Relaxed structures: Ga9NAs8

One point defect at a time was put into Ga9NAs8: Ga vacancy (site 1 of 4); Ga vacancy (site 3 of 4); Ga vacancy (site 4 of 4). The perfect cell has 36 atoms. Its lattice was held, and the atoms relaxed.

Ga9NAs8 (P31m), relaxed in r2SCAN+D3(BJ)-ATM:
{"group": "P31m", "cell": {"a": 6.754, "c": 9.552}, "sites": [["As", "2b", "1/3", "2/3", 0.7841], ["As", "3c", 0, 0.3264, 0.1133], ["As", "3c", 0, 0.6692, 0.4595], ["Ga", "1a", 0, 0, 0], ["Ga", "2b", "1/3", "2/3", 0.0348], ["Ga", "3c", 0, 0.3294, 0.3686], ["Ga", "3c", 0, 0.7138, 0.7153], ["N", "1a", 0, 0, 0.786]]}

A neutral Ga vacancy (site 1 of 4) in Ga9NAs8 (P31m), 36-atom cell, relaxed in r2SCAN:
{"group": "P31m", "cell": {"a": 6.782, "c": 19.166}, "sites": [["As", "2b", "1/3", "2/3", 0.3938], ["As", "2b", "1/3", "2/3", 0.8925], ["As", "3c", 0, 0.3279, 0.7306], ["As", "3c", 0, 0.3359, 0.2288], ["As", "3c", 0, 0.675, 0.0563], ["As", "3c", 0, 0.7028, 0.5581], ["Ga", "1a", 0, 0, 0.999], ["Ga", "2b", "1/3", "2/3", 0.0178], ["Ga", "2b", "1/3", "2/3", 0.5223], ["Ga", "3c", 0, 0.2798, 0.3589], ["Ga", "3c", 0, 0.2856, 0.8578], ["Ga", "3c", 0, 0.6655, 0.684], ["Ga", "3c", 0, 0.6721, 0.1843], ["N", "1a", 0, 0, 0.3731], ["N", "1a", 0, 0, 0.8933]]}

A neutral Ga vacancy (site 1 of 4) in Ga9NAs8 (P31m), 36-atom cell, relaxed in PBEsol:
{"group": "P31m", "cell": {"a": 6.769, "c": 19.159}, "sites": [["As", "2b", "1/3", "2/3", 0.3942], ["As", "2b", "1/3", "2/3", 0.892], ["As", "3c", 0, 0.3281, 0.7303], ["As", "3c", 0, 0.3365, 0.2296], ["As", "3c", 0, 0.6756, 0.0564], ["As", "3c", 0, 0.7107, 0.5572], ["Ga", "1a", 0, 0, 0.9985], ["Ga", "2b", "1/3", "2/3", 0.0176], ["Ga", "2b", "1/3", "2/3", 0.5231], ["Ga", "3c", 0, 0.2798, 0.3595], ["Ga", "3c", 0, 0.2851, 0.8577], ["Ga", "3c", 0, 0.6653, 0.6832], ["Ga", "3c", 0, 0.6727, 0.1844], ["N", "1a", 0, 0, 0.3746], ["N", "1a", 0, 0, 0.893]]}

A neutral Ga vacancy (site 1 of 4) in Ga9NAs8 (P31m), 36-atom cell, relaxed in r2SCAN+D3(BJ)-ATM:
{"group": "P31m", "cell": {"a": 6.754, "c": 19.103}, "sites": [["As", "2b", "1/3", "2/3", 0.3939], ["As", "2b", "1/3", "2/3", 0.8924], ["As", "3c", 0, 0.3282, 0.7305], ["As", "3c", 0, 0.336, 0.2291], ["As", "3c", 0, 0.6753, 0.0564], ["As", "3c", 0, 0.7053, 0.5576], ["Ga", "1a", 0, 0, 0.9989], ["Ga", "2b", "1/3", "2/3", 0.0178], ["Ga", "2b", "1/3", "2/3", 0.5224], ["Ga", "3c", 0, 0.2801, 0.3593], ["Ga", "3c", 0, 0.2858, 0.8577], ["Ga", "3c", 0, 0.6657, 0.6836], ["Ga", "3c", 0, 0.6722, 0.1844], ["N", "1a", 0, 0, 0.3741], ["N", "1a", 0, 0, 0.8932]]}

A neutral Ga vacancy (site 3 of 4) in Ga9NAs8 (P31m), 36-atom cell, relaxed in r2SCAN:
35
Lattice="6.7821 0 0 -3.3911 5.8735 0 0 0 19.1658" pbc="T T T"
Ga 0.075 0 0.014
Ga 3.462 1.979 0.373
Ga 0.071 3.895 0.373
As 4.637 0 1.077
As 1.188 1.896 1.151
As -2.203 3.978 1.151
Ga 4.627 0 3.529
Ga 1.337 1.886 3.653
Ga -2.054 3.988 3.653
As -0.966 1.912 4.4
As 2.425 3.961 4.4
As 2.485 0 4.679
Ga -0.914 1.637 6.868
Ga 2.477 4.237 6.868
As 3.409 2.026 7.364
As 0.018 3.848 7.364
N 6.347 0 7.688
Ga 6.596 0 9.568
Ga 3.252 1.92 9.762
Ga -0.139 3.953 9.762
As 0.976 1.937 10.592
As 4.367 3.936 10.592
As 4.398 0 10.686
Ga 4.446 0 13.117
Ga 1.052 1.952 13.056
Ga 4.443 3.921 13.056
As 2.156 0 13.967
As 5.602 1.941 13.966
As 2.211 3.933 13.966
Ga 1.947 0 16.434
Ga -0.954 1.68 16.434
Ga 2.437 4.193 16.434
N 0.021 0 17.115
As 3.413 1.964 17.115
As 0.022 3.91 17.115

A neutral Ga vacancy (site 3 of 4) in Ga9NAs8 (P31m), 36-atom cell, relaxed in PBEsol:
35
Lattice="6.7691 0 0 -3.3846 5.8622 0 0 0 19.1592" pbc="T T T"
Ga 0.072 0 0.015
Ga 3.455 1.977 0.381
Ga 0.071 3.885 0.381
As 4.627 0 1.097
As 1.184 1.886 1.167
As -2.201 3.977 1.167
Ga 4.591 0 3.554
Ga 1.347 1.87 3.668
Ga -2.037 3.993 3.668
As -0.959 1.91 4.413
As 2.426 3.952 4.413
As 2.483 0 4.781
Ga -0.917 1.648 6.89
Ga 2.467 4.214 6.89
As 3.371 1.945 7.297
As -0.013 3.917 7.297
N 6.388 0 7.675
Ga 6.591 0 9.557
Ga 3.245 1.906 9.71
Ga -0.14 3.956 9.71
As 0.977 1.944 10.568
As 4.361 3.918 10.568
As 4.392 0 10.674
Ga 1.049 1.953 13.034
Ga 4.433 3.909 13.034
Ga 4.434 0 13.107
As 2.147 0 13.958
As 5.59 1.94 13.963
As 2.205 3.923 13.963
Ga 1.941 0 16.432
Ga -0.947 1.674 16.434
Ga 2.438 4.188 16.434
N 0.021 0 17.115
As 3.409 1.96 17.112
As 0.025 3.903 17.112

A neutral Ga vacancy (site 3 of 4) in Ga9NAs8 (P31m), 36-atom cell, relaxed in r2SCAN+D3(BJ)-ATM:
35
Lattice="6.7539 0 0 -3.377 5.8491 0 0 0 19.103" pbc="T T T"
Ga 0.074 0 0.017
Ga 3.448 1.972 0.375
Ga 0.071 3.878 0.375
As 4.617 0 1.082
As 1.183 1.885 1.154
As -2.194 3.964 1.154
Ga 4.596 0 3.528
Ga 1.332 1.876 3.648
Ga -2.044 3.973 3.648
As -0.963 1.905 4.389
As 2.414 3.944 4.389
As 2.47 0 4.7
Ga -0.914 1.636 6.852
Ga 2.463 4.213 6.852
As 3.377 1.981 7.319
As 0.001 3.868 7.319
N 6.359 0 7.652
Ga 6.577 0 9.531
Ga 3.237 1.907 9.716
Ga -0.14 3.942 9.716
As 4.383 0 10.647
As 0.971 1.933 10.551
As 4.348 3.917 10.551
Ga 1.049 1.947 13.007
Ga 4.426 3.902 13.007
Ga 4.429 0 13.07
As 2.147 0 13.919
As 5.58 1.933 13.921
As 2.203 3.916 13.921
Ga 1.941 0 16.38
Ga -0.949 1.674 16.381
Ga 2.428 4.175 16.381
N 0.021 0 17.062
As 3.4 1.956 17.061
As 0.023 3.893 17.061

A neutral Ga vacancy (site 4 of 4) in Ga9NAs8 (P31m), 36-atom cell, relaxed in r2SCAN:
35
Lattice="6.7821 0 0 -3.3911 5.8735 0 0 0 19.1658" pbc="T T T"
Ga 0.016 0 0.018
Ga 3.513 1.909 0.442
Ga 0.122 3.964 0.442
As 1.182 1.9 1.115
As -2.209 3.974 1.115
As 4.711 0 1.301
Ga 1.096 1.941 3.591
Ga 4.487 3.932 3.591
As 5.505 1.699 4.28
As 2.114 4.174 4.28
As 2.414 0 4.388
Ga 1.846 0 6.781
Ga 5.732 1.655 6.762
Ga 2.341 4.218 6.762
N 6.702 0 7.509
As 3.315 1.965 7.463
As -0.076 3.908 7.463
Ga 6.734 0 9.536
Ga 3.354 1.969 9.876
Ga -0.037 3.905 9.876
As 4.526 0 10.639
As 1.073 1.912 10.647
As 4.464 3.961 10.647
Ga 4.554 0 13.108
Ga 1.127 1.937 13.109
Ga -2.264 3.937 13.109
As 2.26 0 13.99
As -1.111 1.948 13.992
As 2.28 3.926 13.992
Ga 1.987 0 16.469
Ga -0.929 1.683 16.472
Ga 2.463 4.19 16.472
N 0.045 0 17.109
As 3.443 1.948 17.161
As 0.052 3.925 17.161

A neutral Ga vacancy (site 4 of 4) in Ga9NAs8 (P31m), 36-atom cell, relaxed in PBEsol:
35
Lattice="6.7691 0 0 -3.3846 5.8622 0 0 0 19.1592" pbc="T T T"
Ga 6.758 0 0.029
Ga 3.512 1.889 0.455
Ga 0.127 3.973 0.455
As 1.175 1.893 1.124
As -2.21 3.97 1.124
As 4.707 0 1.4
Ga 1.095 1.944 3.602
Ga 4.479 3.919 3.602
As 5.466 1.639 4.249
As 2.081 4.223 4.249
As 2.466 0 4.358
Ga 5.733 1.646 6.738
Ga 2.349 4.216 6.738
Ga 1.852 0 6.758
As 3.316 1.964 7.435
As -0.069 3.898 7.435
N 6.701 0 7.487
Ga 6.73 0 9.507
Ga 3.353 1.966 9.854
Ga -0.032 3.896 9.854
As 4.53 0 10.627
As 1.076 1.904 10.637
As 4.46 3.958 10.637
Ga 4.543 0 13.1
Ga 1.123 1.931 13.101
Ga -2.261 3.931 13.101
As 2.256 0 14.001
As -1.112 1.947 13.999
As 2.273 3.915 13.999
Ga 1.966 0 16.487
Ga -0.935 1.678 16.484
Ga 2.45 4.184 16.484
N 0.029 0 17.122
As 3.426 1.942 17.165
As 0.042 3.92 17.165

A neutral Ga vacancy (site 4 of 4) in Ga9NAs8 (P31m), 36-atom cell, relaxed in r2SCAN+D3(BJ)-ATM:
35
Lattice="6.7539 0 0 -3.377 5.8491 0 0 0 19.103" pbc="T T T"
Ga 0.012 0 0.021
Ga 3.501 1.898 0.445
Ga 0.124 3.951 0.445
As 1.177 1.89 1.114
As -2.2 3.959 1.114
As 4.694 0 1.32
Ga 1.092 1.933 3.581
Ga 4.469 3.916 3.581
As 5.475 1.683 4.259
As 2.098 4.167 4.259
As 2.42 0 4.367
Ga 5.707 1.648 6.734
Ga 2.33 4.201 6.734
Ga 1.841 0 6.752
As 3.301 1.958 7.433
As -0.076 3.891 7.433
N 6.675 0 7.48
Ga 6.707 0 9.501
Ga 3.34 1.961 9.841
Ga -0.037 3.888 9.841
As 4.509 0 10.603
As 1.067 1.903 10.612
As 4.444 3.946 10.612
Ga 4.535 0 13.064
Ga 1.123 1.929 13.065
Ga -2.254 3.92 13.065
As 2.251 0 13.948
As -1.107 1.94 13.949
As 2.27 3.909 13.949
Ga 1.979 0 16.419
Ga -0.926 1.678 16.42
Ga 2.451 4.171 16.42
N 0.042 0 17.057
As 3.428 1.939 17.108
As 0.051 3.91 17.108
